Relaxed structures: VNi14Ge

One point defect at a time was put into VNi14Ge: Ni vacancy (site 1 of 5); Ni vacancy (site 3 of 5). The perfect cell has 32 atoms. Its lattice was held, and the atoms relaxed.

VNi14Ge (P4/mmm), spin-polarized, relaxed in r2SCAN+rVV10 (doubtful):
{"group": "P4/mmm", "cell": {"a": 4.949, "c": 6.953}, "sites": [["Ge", "1c", 0.5, 0.5, 0], ["Ni", "1b", 0, 0, 0.5], ["Ni", "1d", 0.5, 0.5, 0.5], ["Ni", "2e", 0, 0.5, 0.5], ["Ni", "2f", 0, 0.5, 0], ["Ni", "8r", 0.249, 0.249, 0.2522], ["V", "1a", 0, 0, 0]]}

A neutral Ni vacancy (site 1 of 5) in VNi14Ge (P4/mmm), 32-atom cell, spin-polarized, relaxed in r2SCAN (doubtful):
{"group": "I4/mmm", "cell": {"a": 7.024, "c": 13.953}, "sites": [["Ge", "4d", 0, 0.5, 0.25], ["Ni", "2b", 0, 0, 0.5], ["Ni", "4c", 0, 0.5, 0], ["Ni", "8f", 0.25, 0.25, 0.25], ["Ni", "8h", 0.2489, 0.2489, 0], ["Ni", "16n", 0, 0.2447, 0.1214], ["Ni", "16n", 0, 0.2502, 0.3757], ["V", "4e", 0, 0, 0.2503]]}

A neutral Ni vacancy (site 1 of 5) in VNi14Ge (P4/mmm), 32-atom cell, spin-polarized, relaxed in PBEsol:
{"group": "I4/mmm", "cell": {"a": 6.993, "c": 13.881}, "sites": [["Ge", "4d", 0, 0.5, 0.25], ["Ni", "2b", 0, 0, 0.5], ["Ni", "4c", 0, 0.5, 0], ["Ni", "8f", 0.25, 0.25, 0.25], ["Ni", "8h", 0.2495, 0.2495, 0], ["Ni", "16n", 0, 0.2451, 0.1222], ["Ni", "16n", 0, 0.2502, 0.3754], ["V", "4e", 0, 0, 0.2499]]}

A neutral Ni vacancy (site 1 of 5) in VNi14Ge (P4/mmm), 32-atom cell, spin-polarized, relaxed in r2SCAN+rVV10 (doubtful):
{"group": "I4/mmm", "cell": {"a": 6.999, "c": 13.906}, "sites": [["Ge", "4d", 0, 0.5, 0.25], ["Ni", "2b", 0, 0, 0.5], ["Ni", "4c", 0, 0.5, 0], ["Ni", "8f", 0.25, 0.25, 0.25], ["Ni", "8h", 0.2487, 0.2487, 0], ["Ni", "16n", 0, 0.2446, 0.1212], ["Ni", "16n", 0, 0.2503, 0.3758], ["V", "4e", 0, 0, 0.2504]]}

A neutral Ni vacancy (site 3 of 5) in VNi14Ge (P4/mmm), 32-atom cell, spin-polarized, relaxed in r2SCAN (doubtful):
{"group": "Fmmm", "cell": {"a": 9.934, "b": 9.934, "c": 13.953}, "sites": [["Ge", "8c", 0, 0.25, 0.25], ["Ni", "4b", 0, 0, 0.5], ["Ni", "8e", 0.25, 0.25, 0], ["Ni", "8f", 0.25, 0.25, 0.25], ["Ni", "8g", 0.2467, 0, 0], ["Ni", "8h", 0, 0.2489, 0], ["Ni", "8i", 0, 0, 0.2493], ["Ni", "32p", 0.125, 0.1235, 0.1226], ["Ni", "32p", 0.126, 0.1247, 0.3761], ["V", "8d", 0.25, 0, 0.25]]}

A neutral Ni vacancy (site 3 of 5) in VNi14Ge (P4/mmm), 32-atom cell, spin-polarized, relaxed in PBEsol:
{"group": "Fmmm", "cell": {"a": 9.889, "b": 9.889, "c": 13.881}, "sites": [["Ge", "8c", 0, 0.25, 0.25], ["Ni", "4b", 0, 0, 0.5], ["Ni", "8e", 0.25, 0.25, 0], ["Ni", "8f", 0.25, 0.25, 0.25], ["Ni", "8g", 0.2478, 0, 0], ["Ni", "8h", 0, 0.249, 0], ["Ni", "8i", 0, 0, 0.2491], ["Ni", "32p", 0.1246, 0.1234, 0.123], ["Ni", "32p", 0.1261, 0.1245, 0.3755], ["V", "8d", 0.25, 0, 0.25]]}

A neutral Ni vacancy (site 3 of 5) in VNi14Ge (P4/mmm), 32-atom cell, spin-polarized, relaxed in r2SCAN+rVV10 (doubtful):
{"group": "Fmmm", "cell": {"a": 9.898, "b": 9.898, "c": 13.906}, "sites": [["Ge", "8c", 0, 0.25, 0.25], ["Ni", "4b", 0, 0, 0.5], ["Ni", "8e", 0.25, 0.25, 0], ["Ni", "8f", 0.25, 0.25, 0.25], ["Ni", "8g", 0.2465, 0, 0], ["Ni", "8h", 0, 0.2486, 0], ["Ni", "8i", 0, 0, 0.2494], ["Ni", "32p", 0.1248, 0.1234, 0.1225], ["Ni", "32p", 0.126, 0.1248, 0.3762], ["V", "8d", 0.25, 0, 0.25]]}
